Computed properties of Co3Pd5 (P2/m)

This crystal was built from Mn3Pd5 (Cmmm) by replacing Mn by Co.

We optimised the atoms and lattice with plane-wave PBEsol, keeping the symmetry. We then ran the hybrid HSE06 on the result. For comparison we relaxed it with the machine-learned potential MACE-MPA-0.

Computing times, on virtual CPUs of a shared AMD EPYC server
Method | k-points | One run
PBEsol | 8×6×3 | 3.4 min on 2 CPUs
r2SCAN | 8×6×3 | 3 min on 2 CPUs
HSE06 | 8×6×3 | 3.4 min on 16 CPUs
MACE-MPA-0 | n/a | under 1 s on 1 CPU
PBEsol+DMFT (w2dynamics) | 10×6×6 | not given
One run is the wall time to compute the 16-atom cell from scratch, at fixed geometry with those k-points, plus any analysis of its bands, orbitals and charges, which differs between methods. DMFT's k-points and times are for primitive cells, which can have fewer atoms, and one run covers its bands and all the iterations of its loop.

To within 0.02 Å, the relaxed crystal has the higher symmetry Cmmm. In a test of crystals so near a higher symmetry, about one in twenty had stopped over 1 meV per atom short of its minimum. HSE06 tends to make a metal's bands too wide and its moments too large, so a GGA is often nearer to measurement. The density of states is a broadened average over interpolated bands, and can be 20% or more from the value at the Fermi level itself. Bulk Co3Pd5 was computed with one antiparallel order, which can lower its symmetry. At its relaxed geometry under PBEsol, the parallel order ends about 220 meV per magnetic atom lower, so the moment, gap and stability given are not the ground state's.

The crystal is monoclinic (P2/m). Its 16-atom cell in POSCAR format:
Co3Pd5
1.0
0 0 3.7625
3.6937 -3.8115 0
7.3822 7.618 0
Co Pd
6 10
Direct
0 0 0
0.5 0.7451 0.127
0.5 0.2549 0.373
0 0 0.5
0.5 0.7451 0.627
0.5 0.2549 0.873
0 0.5 0.25
0 0 0.25
0 0.5 0
0.5 0.2332 0.1168
0.5 0.7668 0.3832
0 0.5 0.75
0 0 0.75
0 0.5 0.5
0.5 0.2332 0.6168
0.5 0.7668 0.8832

Method | Formation energy (eV/atom) | Volume per atom (Å³) | Bulk modulus (GPa) | Density of states within 0.4 eV of E_F (states/eV per atom)
PBEsol | 0.158 | 13.23 | n/a | 1.77
HSE06 | n/a | n/a | n/a | 0.33
MACE-MPA-0 | 0.055 | 13.99 | 167 | n/a

It has no band gap in PBEsol, and the states at the Fermi level are mainly Co d and Pd d. It has none in HSE06 either. Dynamical mean-field theory (PBEsol+DMFT in w2dynamics; U = 7.3 eV and J = 0.88 eV on Co d; U = 5.1 eV and J = 0.7 eV on Pd d) describes the paramagnet at 600 K. Such results depend on U and J. The paramagnet is a bad metal, in which d electrons of Co scatter too strongly to form quasiparticles, so it has no mass enhancement. It has unscreened d moments of up to 1.9 μB.

At 0 K, MACE-MPA-0 finds no imaginary vibration in a supercell of 64 atoms. In PBEsol it is unstable against its elements.